Relaxed structures: Pb2SnSe3

One point defect at a time was put into Pb2SnSe3: Sn vacancy; Pb vacancy. The perfect cell has 24 atoms. Its lattice was held, and the atoms relaxed.

Pb2SnSe3 (P-3m1), relaxed in r2SCAN (VASP):
{"group": "P-3m1", "cell": {"a": 4.332, "c": 10.617}, "sites": [["Pb", "2d", "1/3", "2/3", 0.8304], ["Se", "1a", 0, 0, 0], ["Se", "2d", "1/3", "2/3", 0.34], ["Sn", "1b", 0, 0, 0.5]]}

Pb2SnSe3 (P-3m1), relaxed in LDA (CP2K):
{"group": "P-3m1", "cell": {"a": 4.22, "c": 10.344}, "sites": [["Pb", "2d", "1/3", "2/3", 0.1688], ["Se", "1a", 0, 0, 0], ["Se", "2d", "1/3", "2/3", 0.6612], ["Sn", "1b", 0, 0, 0.5]]}

A neutral Sn vacancy in Pb2SnSe3 (P-3m1), 24-atom cell, relaxed in r2SCAN (VASP):
{"group": "P-3m1", "cell": {"a": 8.664, "c": 10.617}, "sites": [["Pb", "2d", "1/3", "2/3", 0.1795], ["Pb", "6i", 0.1653, 0.3307, 0.8279], ["Se", "1a", 0, 0, 0], ["Se", "2d", "1/3", "2/3", 0.6583], ["Se", "3e", 0, 0.5, 0], ["Se", "6i", 0.1696, 0.3393, 0.3422], ["Sn", "3f", 0, 0.5, 0.5]]}

A neutral Sn vacancy in Pb2SnSe3 (P-3m1), 24-atom cell, relaxed in PBEsol (VASP):
{"group": "P-3m1", "cell": {"a": 8.558, "c": 10.489}, "sites": [["Pb", "2d", "1/3", "2/3", 0.1802], ["Pb", "6i", 0.1654, 0.3308, 0.8282], ["Se", "1a", 0, 0, 0], ["Se", "2d", "1/3", "2/3", 0.6587], ["Se", "3e", 0, 0.5, 0], ["Se", "6i", 0.1682, 0.3363, 0.3433], ["Sn", "3f", 0, 0.5, 0.5]]}

A neutral Sn vacancy in Pb2SnSe3 (P-3m1), 24-atom cell, relaxed in LDA (CP2K):
{"group": "P-3m1", "cell": {"a": 8.44, "c": 10.344}, "sites": [["Pb", "2d", "1/3", "2/3", 0.1808], ["Pb", "6i", 0.1658, 0.3315, 0.8299], ["Se", "1a", 0, 0, 0], ["Se", "2d", "1/3", "2/3", 0.6605], ["Se", "3e", 0, 0.5, 0], ["Se", "6i", 0.1678, 0.3355, 0.3413], ["Sn", "3f", 0, 0.5, 0.5]]}

A neutral Pb vacancy in Pb2SnSe3 (P-3m1), 24-atom cell, relaxed in r2SCAN (VASP):
{"group": "P3m1", "cell": {"a": 8.664, "c": 10.617}, "sites": [["Pb", "1c", "2/3", "1/3", 0.1523], ["Pb", "3d", 0.1654, 0.3308, 0.1627], ["Pb", "3d", 0.5006, 0.0012, 0.8284], ["Se", "1a", 0, 0, 0.3453], ["Se", "1b", "1/3", "2/3", 0.0035], ["Se", "1c", "2/3", "1/3", 0.6649], ["Se", "3d", 0.027, 0.5135, 0.3553], ["Se", "3d", 0.1821, 0.3641, 0.6483], ["Se", "3d", 0.3417, 0.1709, 0.0063], ["Sn", "1b", "1/3", "2/3", 0.5027], ["Sn", "3d", 0.3307, 0.1653, 0.4995]]}

A neutral Pb vacancy in Pb2SnSe3 (P-3m1), 24-atom cell, relaxed in PBEsol (VASP):
{"group": "P3m1", "cell": {"a": 8.558, "c": 10.489}, "sites": [["Pb", "1c", "2/3", "1/3", 0.1554], ["Pb", "3d", 0.1649, 0.3299, 0.1653], ["Pb", "3d", 0.5003, 0.0005, 0.8306], ["Se", "1a", 0, 0, 0.343], ["Se", "1b", "1/3", "2/3", 0.0016], ["Se", "1c", "2/3", "1/3", 0.6624], ["Se", "3d", 0.017, 0.5085, 0.35], ["Se", "3d", 0.1779, 0.3558, 0.6509], ["Se", "3d", 0.338, 0.169, 0.0037], ["Sn", "1b", "1/3", "2/3", 0.5036], ["Sn", "3d", 0.3326, 0.1663, 0.5006]]}

A neutral Pb vacancy in Pb2SnSe3 (P-3m1), 24-atom cell, relaxed in LDA (CP2K):
{"group": "P3m1", "cell": {"a": 8.44, "c": 10.344}, "sites": [["Pb", "1c", "2/3", "1/3", 0.1518], ["Pb", "3d", 0, 0.5, 0.8303], ["Pb", "3d", 0.1653, 0.3306, 0.1644], ["Se", "1a", 0, 0, 0.3422], ["Se", "1b", "1/3", "2/3", 0.0026], ["Se", "1c", "2/3", "1/3", 0.665], ["Se", "3d", 0.0149, 0.5075, 0.3487], ["Se", "3d", 0.1768, 0.3535, 0.6546], ["Se", "3d", 0.3364, 0.1682, 0.0031], ["Sn", "1b", "1/3", "2/3", 0.5053], ["Sn", "3d", 0.333, 0.1665, 0.4998]]}
